Relaxed structures: PtSn2

In PtSn2, every Sn atom was replaced by Al, K or Ga. Each began in the structure of PtSn2, and the atoms and the lattice relaxed within its symmetry.

PtAl2 (Fm-3m), relaxed in PBEsol (VASP):
{"group": "Fm-3m", "cell": {"a": 5.895}, "sites": [["Al", "8c", 0.25, 0.25, 0.25], ["Pt", "4a", 0, 0, 0]]}

PtK2 (Fm-3m), relaxed in PBEsol (VASP):
{"group": "Fm-3m", "cell": {"a": 7.486}, "sites": [["K", "8c", 0.25, 0.25, 0.25], ["Pt", "4a", 0, 0, 0]]}

PtK2 (Fm-3m), relaxed in LDA (Quantum ESPRESSO):
{"group": "Fm-3m", "cell": {"a": 7.255}, "sites": [["K", "8c", 0.25, 0.25, 0.25], ["Pt", "4a", 0, 0, 0]]}

PtK2 (Fm-3m), relaxed in rSCAN (GPAW):
{"group": "Fm-3m", "cell": {"a": 7.561}, "sites": [["K", "8c", 0.25, 0.25, 0.25], ["Pt", "4a", 0, 0, 0]]}

PtGa2 (Fm-3m), relaxed in LDA (Quantum ESPRESSO):
{"group": "Fm-3m", "cell": {"a": 5.867}, "sites": [["Ga", "8c", 0.25, 0.25, 0.25], ["Pt", "4a", 0, 0, 0]]}

PtGa2 (Fm-3m), relaxed in rSCAN (GPAW):
{"group": "Fm-3m", "cell": {"a": 5.928}, "sites": [["Ga", "8c", 0.25, 0.25, 0.25], ["Pt", "4a", 0, 0, 0]]}

PtAl2 (Fm-3m), held on the lattice of PtSn2, relaxed in PBEsol (VASP):
{"group": "Fm-3m", "cell": {"a": 6.452}, "sites": [["Al", "8c", 0.25, 0.25, 0.25], ["Pt", "4a", 0, 0, 0]]}

PtAl2 (Fm-3m), held on the lattice of PtSn2, relaxed in LDA (Quantum ESPRESSO):
{"group": "Fm-3m", "cell": {"a": 6.396}, "sites": [["Al", "8c", 0.25, 0.25, 0.25], ["Pt", "4a", 0, 0, 0]]}

PtAl2 (Fm-3m), held on the lattice of PtSn2, relaxed in rSCAN (GPAW):
{"group": "Fm-3m", "cell": {"a": 6.481}, "sites": [["Al", "8c", 0.25, 0.25, 0.25], ["Pt", "4a", 0, 0, 0]]}
